Computed properties of ZrTa2Ge2Si4 (C2)

This crystal was derived from TiTa2Ge2Si4 (C2; itself made from TaSi2 by substitution) by replacing Ti by Zr.

How was it computed?
The geometry is from PBE (GPAW, 550 eV cutoff) under symmetry constraints. Values from the machine-learned potential MACE-MPA-0 follow a separate relaxation.

Computing times, on virtual CPUs of a shared server
Method | k-points | One run
PBE (GPAW) | 7×7×5 | 4.8 min on 2 CPUs
r2SCAN (VASP) | 7×7×5 | not given
MACE-MPA-0 | n/a | under 1 s on 1 CPU
One run is the wall time to compute the 9-atom cell from scratch, at fixed geometry with those k-points, plus any analysis of its bands, orbitals and charges, which differs between methods.

The density of states is a broadened average over interpolated bands, and can be 20% or more from the value at the Fermi level itself.

Where are the atoms?
The crystal is monoclinic (C2). Its primitive cell in fractional coordinates:
a, b, c = 4.92, 4.92, 6.77 Å; α, β, γ = 90.01°, 90.01°, 119.65°
Si 0.8449 0.6752 0.6665
Si 0.156 0.844 0
Si 0.8418 0.1582 0
Si 0.3248 0.1551 0.3335
Zr 0.501 0.499 0
Ge 0.6726 0.8377 0.3378
Ge 0.1623 0.3274 0.6622
Ta 0.997 0.5006 0.3302
Ta 0.4994 0.003 0.6698

What does the calculation predict?
Formation energy (eV/atom): PBE gives −0.436, MACE-MPA-0 gives −0.406
Volume per atom (Å³): PBE gives 15.82, MACE-MPA-0 gives 15.53
Bulk modulus (GPa): MACE-MPA-0 gives 189
Density of states at E_F (states/eV per atom): PBE gives 0.23

It has no band gap in PBE.

What is known of its stability?
At 0 K, MACE-MPA-0 finds no imaginary vibration in a supercell of 72 atoms.